Ba2In2MnO6 (I4/mmm)

This crystal was derived from Ba2Sc2MnO6 (I4/mmm; itself made from Tl2Ba2CuO6 by substitution) by replacing Sc by In.

Method
VASP relaxed the cell in PBEsol, with PBE PAW potentials (O, Mn_pv, In_d, Ba_sv), a 520 eV cutoff, Gaussian smearing of 0.1 eV. A copy was also relaxed with the machine-learned potential PET-OMat-S.

Computing times, on virtual CPUs of a shared server
Method | k-points | One run
PBEsol (VASP) | 8×8×8 | 2.6 min on 16 CPUs
PET-OMat-S | n/a | under 1 s on 1 CPU
One run is the wall time to compute the 11-atom cell from scratch, at fixed geometry with those k-points, plus any analysis of its bands, orbitals and charges, which differs between methods.

A machine-learned potential finds that this structure, once disturbed, distorts and gains at least 95 meV per atom. The density of states is a broadened average over interpolated bands, and can be 20% or more from the value at the Fermi level itself. The orbitals' densities at the program's own Fermi level add up to more than the PBEsol density of states. Two such values in three are over 10% too low, and some by half. PBEsol often misses the gap of magnetic compounds like this one. The formation energy's elemental references include antiferromagnetic fcc Mn. The spins were started parallel, and another order may lie lower.

Properties
Formation energy (eV/atom): PBEsol gives −1.906
Spin moment per atom (μB): PBEsol gives 0.37
Volume per atom (Å³): PBEsol gives 15.21, PET-OMat-S gives 16.30
Density of states within 0.4 eV of E_F (states/eV per atom): PBEsol gives 0.17

It has no band gap in PBEsol.

Stability
At 0 K, PET-OMat-S finds it unstable, with imaginary vibration at the zone centre (down to 198i cm⁻¹).

Structure
data_Ba2In2MnO6
_symmetry_space_group_name_H-M 'I4/mmm'
_symmetry_Int_Tables_number 139
_cell_length_a 3.795
_cell_length_b 3.795
_cell_length_c 23.23
_cell_angle_alpha 90
_cell_angle_beta 90
_cell_angle_gamma 90
loop_
_atom_site_label
_atom_site_fract_x
_atom_site_fract_y
_atom_site_fract_z
O1 0 0 0.2086
O2 0 0 0.3858
O3 0 0.5 0
In1 0 0 0.298
Mn1 0 0 0.5
Ba1 0 0 0.0875